Relaxed structures: Hf2Pt2GaBi

Films of Hf2Pt2GaBi with (110) faces were cut to different thicknesses. Each has the bulk's composition, and bare surfaces. The in-plane lattice was held at the bulk's, and all atoms relaxed.

The (110) surface of Hf2Pt2GaBi (I-42d), 4.5 Å film, relaxed in r2SCAN:
12
Lattice="7.7275 -0.002 0 -2.5389 7.2985 0 0 0 15.3593" pbc="T T F"
Bi -2.464 7.222 6.109
Pt 0.029 2.763 6.718
Hf 0.066 5.419 6.662
Pt 2.527 6.403 6.748
Hf 5.296 1.764 6.816
Ga 2.411 3.794 6.775
Hf 4.027 5.414 8.543
Ga 3.68 0.144 8.584
Pt 3.797 2.754 8.611
Pt -1.241 6.412 8.641
Hf 1.336 1.77 8.697
Bi -1.194 3.573 9.251

The (110) surface of Hf2Pt2GaBi (I-42d), 4.5 Å film, relaxed in PBEsol:
12
Lattice="7.6858 0.0001 0 -2.5232 7.2598 0 0 0 15.3593" pbc="T T F"
Bi -2.444 7.189 6.124
Pt 0.027 2.743 6.725
Hf 0.065 5.392 6.66
Pt 2.524 6.369 6.731
Hf 5.254 1.765 6.808
Ga 2.404 3.767 6.781
Ga 3.666 0.137 8.578
Pt 3.786 2.74 8.628
Hf 3.993 5.395 8.552
Pt -1.235 6.373 8.634
Hf 1.327 1.762 8.699
Bi -1.182 3.559 9.235

The (110) surface of Hf2Pt2GaBi (I-42d), 4.5 Å film, relaxed in r2SCAN+D3(BJ)-ATM:
12
Lattice="7.7064 -0.0019 0 -2.5319 7.2786 0 0 0 15.3593" pbc="T T F"
Bi -2.454 7.203 6.11
Pt 0.028 2.753 6.712
Hf 0.064 5.405 6.663
Pt 2.524 6.386 6.74
Hf 5.272 1.766 6.807
Ga 2.412 3.778 6.769
Ga 3.678 0.139 8.59
Pt 3.79 2.746 8.619
Hf 4.006 5.405 8.553
Pt -1.238 6.392 8.647
Hf 1.33 1.766 8.696
Bi -1.188 3.563 9.249

The (110) surface of Hf2Pt2GaBi (I-42d), 6.7 Å film, relaxed in r2SCAN:
18
Lattice="7.7275 -0.002 0 -2.5389 7.2985 0 0 0 17.5864" pbc="T T F"
Bi -2.43 7.239 6.191
Pt 0.071 2.779 6.647
Hf 0.088 5.508 6.626
Hf 5.238 1.701 6.728
Pt 2.546 6.38 6.727
Ga 2.402 3.802 6.81
Pt 3.833 2.671 8.731
Ga 3.849 0.01 8.793
Hf 1.349 1.787 8.793
Bi 6.423 3.672 8.793
Hf 3.866 5.49 8.793
Pt -1.21 6.449 8.855
Ga 7.519 0.129 10.776
Pt -0.007 2.669 10.94
Hf 0.168 5.441 10.858
Pt 2.592 6.445 10.859
Hf 5.148 1.755 10.961
Bi 2.686 3.565 11.395

The (110) surface of Hf2Pt2GaBi (I-42d), 6.7 Å film, relaxed in PBEsol:
18
Lattice="7.6858 0.0001 0 -2.5232 7.2598 0 0 0 17.5864" pbc="T T F"
Bi -2.416 7.195 6.203
Pt 0.07 2.759 6.638
Hf 0.088 5.477 6.634
Hf 5.205 1.701 6.735
Pt 2.538 6.35 6.723
Ga 2.406 3.772 6.812
Pt 3.807 2.662 8.742
Ga 3.826 0.012 8.793
Hf 1.328 1.788 8.793
Bi 6.393 3.652 8.793
Hf 3.841 5.467 8.793
Pt -1.207 6.419 8.845
Ga 7.493 0.119 10.775
Pt -0.002 2.658 10.948
Hf 0.16 5.414 10.851
Pt 2.579 6.407 10.863
Hf 5.123 1.749 10.952
Bi 2.677 3.549 11.384

The (110) surface of Hf2Pt2GaBi (I-42d), 6.7 Å film, relaxed in r2SCAN+D3(BJ)-ATM:
18
Lattice="7.7064 -0.0019 0 -2.5319 7.2786 0 0 0 17.5864" pbc="T T F"
Bi -2.422 7.218 6.195
Pt 0.07 2.77 6.645
Hf 0.087 5.493 6.624
Hf 5.215 1.704 6.719
Pt 2.542 6.366 6.727
Ga 2.401 3.79 6.808
Pt 3.824 2.664 8.733
Ga 3.839 0.009 8.793
Hf 1.345 1.783 8.793
Bi 6.409 3.66 8.793
Hf 3.857 5.475 8.793
Pt -1.206 6.43 8.854
Ga 7.502 0.125 10.779
Pt -0.006 2.663 10.941
Hf 0.158 5.431 10.867
Pt 2.583 6.424 10.859
Hf 5.133 1.751 10.962
Bi 2.68 3.555 11.391

The (110) surface of Hf2Pt2GaBi (I-42d), 8.9 Å film, relaxed in r2SCAN:
24
Lattice="7.7275 -0.002 0 -2.5389 7.2985 0 0 0 19.8135" pbc="T T F"
Bi -2.433 7.219 6.166
Hf 0.108 5.486 6.621
Hf 5.221 1.706 6.674
Pt 0.032 2.763 6.698
Ga 2.393 3.817 6.85
Pt 2.544 6.404 6.756
Pt 3.847 2.638 8.674
Hf 1.32 1.729 8.759
Hf 3.907 5.57 8.79
Pt -1.209 6.438 8.806
Ga 1.314 7.294 8.845
Bi 6.416 3.663 8.874
Bi 2.552 3.664 10.94
Hf 0.043 5.571 11.024
Pt 2.655 6.437 11.008
Ga 5.177 7.293 10.969
Hf 5.183 1.728 11.055
Pt -0.017 2.639 11.139
Ga 6.257 3.816 12.964
Hf 1.357 1.707 13.139
Pt 3.896 2.762 13.116
Pt -1.32 6.405 13.057
Hf 3.972 5.485 13.192
Bi 1.431 7.218 13.647

The (110) surface of Hf2Pt2GaBi (I-42d), 8.9 Å film, relaxed in PBEsol:
24
Lattice="7.6858 0.0001 0 -2.5232 7.2598 0 0 0 19.8135" pbc="T T F"
Bi -2.42 7.18 6.189
Hf 0.103 5.456 6.635
Hf 5.194 1.704 6.682
Pt 0.033 2.744 6.7
Pt 2.538 6.37 6.766
Ga 2.383 3.796 6.868
Pt 3.83 2.626 8.679
Hf 1.307 1.728 8.769
Hf 3.887 5.538 8.798
Pt -1.205 6.407 8.805
Bi 6.389 3.645 8.879
Ga 1.309 7.255 8.852
Bi 2.546 3.645 10.934
Hf 5.15 1.728 11.044
Hf 0.044 5.538 11.015
Pt 2.638 6.407 11.008
Ga 5.152 7.255 10.962
Pt -0.013 2.626 11.134
Ga 6.226 3.796 12.946
Pt -1.305 6.37 13.047
Hf 1.351 1.704 13.131
Pt 3.876 2.744 13.114
Hf 3.946 5.456 13.178
Bi 1.423 7.18 13.624

The (110) surface of Hf2Pt2GaBi (I-42d), 8.9 Å film, relaxed in r2SCAN+D3(BJ)-ATM:
24
Lattice="7.7064 -0.0019 0 -2.5319 7.2786 0 0 0 19.8135" pbc="T T F"
Bi -2.425 7.199 6.174
Hf 0.106 5.471 6.623
Hf 5.199 1.708 6.67
Pt 0.03 2.755 6.699
Pt 2.539 6.388 6.758
Ga 2.389 3.805 6.851
Pt 3.838 2.631 8.679
Hf 1.315 1.725 8.762
Hf 3.897 5.553 8.791
Pt -1.205 6.42 8.809
Ga 1.311 7.273 8.847
Bi 6.401 3.652 8.875
Bi 2.548 3.653 10.938
Hf 0.043 5.554 11.023
Pt 2.648 6.419 11.005
Ga 5.165 7.272 10.967
Hf 5.168 1.724 11.052
Pt -0.015 2.632 11.135
Ga 6.242 3.804 12.962
Hf 1.346 1.709 13.143
Pt 3.884 2.754 13.114
Pt -1.314 6.389 13.055
Hf 3.959 5.47 13.19
Bi 1.429 7.198 13.639
